Orthorhombic CoBr2Cl from first principles

This crystal was built from TiCl3 (P63/mcm) by replacing Ti by Co, then replacing 66.7% of the Cl by Br in an ordered pattern.

The geometry is from rev-vdW-DF2 (VASP, 450 eV cutoff) under symmetry constraints. Single-point runs followed with G0W0@PBE (VASP), r2SCAN (GPAW) and the hybrid HSE06 (VASP).

Computing times, on virtual CPUs of a shared server
Method | k-points | One run
rev-vdW-DF2 (VASP) | 5×5×4 | not given
r2SCAN (GPAW) | 5×5×4 | 7.2 min on 4 CPUs
HSE06 (VASP) | 3×3×3 | not given
G0W0@PBE (VASP) | 2×2×2 | not given
One run is the wall time to compute the 8-atom cell from scratch, at fixed geometry with those k-points, plus any analysis of its bands, orbitals and charges, which differs between methods.

The G0W0@PBE gap is rough, as its k-mesh is coarse. The properties listed below are for a state with no moment on Co. The formation energy's elemental references include the Br2 molecule.

The crystal is orthorhombic (Cmcm). Its primitive cell in extended XYZ format, in Å:
8
Lattice="6.2232 0.0932 0 -3.0309 5.2497 0 0 0 5.8003" pbc="T T T"
Br 4.315 0.14 4.35
Br -1.123 5.203 1.45
Br 2.279 3.667 1.45
Br 0.913 1.676 4.35
Cl -0.85 1.472 1.45
Cl -2.181 3.778 4.35
Co 0 0 0
Co 0 0 2.9

Property | Method and value
Band gap (eV) | rev-vdW-DF2 gives 0.65, G0W0@PBE gives 1.30, r2SCAN gives 1.16, HSE06 gives 2.20
Formation energy (eV/atom) | rev-vdW-DF2 gives −0.671
Volume per atom (Å³) | rev-vdW-DF2 gives 23.89
Harmonic-mean electron mass (m_e) | rev-vdW-DF2 gives 1.083

In rev-vdW-DF2 the gap is nearly direct; the valence edge is mainly Co d; the conduction edge is mainly Co d and Br p.